Relaxed structures: Rb2NaMgF6

In Rb2NaMgF6, one Mg atom in 4 was replaced by Li or Sc. All runs used one cell of 40 atoms, in which the atoms and the lattice relaxed.

Rb2NaMgF6 (Fm-3m), relaxed in r2SCAN (VASP):
{"group": "Fm-3m", "cell": {"a": 8.435}, "sites": [["F", "24e", 0, 0, 0.2667], ["Mg", "4b", 0, 0, 0.5], ["Na", "4a", 0, 0, 0], ["Rb", "8c", 0.25, 0.25, 0.25]]}

Rb2NaMgF6 (Fm-3m), relaxed in PBEsol (VASP):
{"group": "Fm-3m", "cell": {"a": 8.467}, "sites": [["F", "24e", 0, 0, 0.267], ["Mg", "4b", 0, 0, 0.5], ["Na", "4a", 0, 0, 0], ["Rb", "8c", 0.25, 0.25, 0.25]]}

Rb2NaMgF6 (Fm-3m), relaxed in WC (SIESTA):
{"group": "Fm-3m", "cell": {"a": 8.509}, "sites": [["F", "24e", 0, 0, 0.2659], ["Mg", "4b", 0, 0, 0.5], ["Na", "4a", 0, 0, 0], ["Rb", "8c", 0.25, 0.25, 0.25]]}

Li substituting for Mg in Rb2NaMgF6 (Fm-3m), 1 in 4, relaxed in r2SCAN (VASP):
{"group": "Pm-3m", "cell": {"a": 8.42}, "sites": [["F", "6e", 0, 0, 0.2668], ["F", "6f", 0.2657, 0.5, 0.5], ["F", "12h", 0, 0.2337, 0.5], ["Li", "1b", 0.5, 0.5, 0.5], ["Mg", "3d", 0, 0, 0.5], ["Na", "1a", 0, 0, 0], ["Na", "3c", 0, 0.5, 0.5], ["Rb", "8g", 0.2527, 0.2527, 0.2527]]}

Li substituting for Mg in Rb2NaMgF6 (Fm-3m), 1 in 4, relaxed in PBEsol (VASP):
{"group": "Pm-3m", "cell": {"a": 8.452}, "sites": [["F", "6e", 0, 0, 0.2671], ["F", "6f", 0.266, 0.5, 0.5], ["F", "12h", 0, 0.2335, 0.5], ["Li", "1b", 0.5, 0.5, 0.5], ["Mg", "3d", 0, 0, 0.5], ["Na", "1a", 0, 0, 0], ["Na", "3c", 0, 0.5, 0.5], ["Rb", "8g", 0.253, 0.253, 0.253]]}

Li substituting for Mg in Rb2NaMgF6 (Fm-3m), 1 in 4, relaxed in WC (SIESTA):
{"group": "Pm-3m", "cell": {"a": 8.494}, "sites": [["F", "6e", 0, 0, 0.2661], ["F", "6f", 0.2655, 0.5, 0.5], ["F", "12h", 0, 0.2346, 0.5], ["Li", "1b", 0.5, 0.5, 0.5], ["Mg", "3d", 0, 0, 0.5], ["Na", "1a", 0, 0, 0], ["Na", "3c", 0, 0.5, 0.5], ["Rb", "8g", 0.2531, 0.2531, 0.2531]]}

Sc substituting for Mg in Rb2NaMgF6 (Fm-3m), 1 in 4, relaxed in r2SCAN (VASP):
{"group": "Pm-3m", "cell": {"a": 8.472}, "sites": [["F", "6e", 0, 0, 0.2668], ["F", "6f", 0.262, 0.5, 0.5], ["F", "12h", 0, 0.2324, 0.5], ["Mg", "3d", 0, 0, 0.5], ["Na", "1a", 0, 0, 0], ["Na", "3c", 0, 0.5, 0.5], ["Rb", "8g", 0.247, 0.247, 0.247], ["Sc", "1b", 0.5, 0.5, 0.5]]}

Sc substituting for Mg in Rb2NaMgF6 (Fm-3m), 1 in 4, relaxed in PBEsol (VASP):
{"group": "Pm-3m", "cell": {"a": 8.5}, "sites": [["F", "6e", 0, 0, 0.267], ["F", "6f", 0.2636, 0.5, 0.5], ["F", "12h", 0, 0.2324, 0.5], ["Mg", "3d", 0, 0, 0.5], ["Na", "1a", 0, 0, 0], ["Na", "3c", 0, 0.5, 0.5], ["Rb", "8g", 0.2469, 0.2469, 0.2469], ["Sc", "1b", 0.5, 0.5, 0.5]]}

Sc substituting for Mg in Rb2NaMgF6 (Fm-3m), 1 in 4, relaxed in WC (SIESTA):
{"group": "Pm-3m", "cell": {"a": 8.535}, "sites": [["F", "6e", 0, 0, 0.2659], ["F", "6f", 0.2647, 0.5, 0.5], ["F", "12h", 0, 0.2335, 0.5], ["Mg", "3d", 0, 0, 0.5], ["Na", "1a", 0, 0, 0], ["Na", "3c", 0, 0.5, 0.5], ["Rb", "8g", 0.2468, 0.2468, 0.2468], ["Sc", "1b", 0.5, 0.5, 0.5]]}
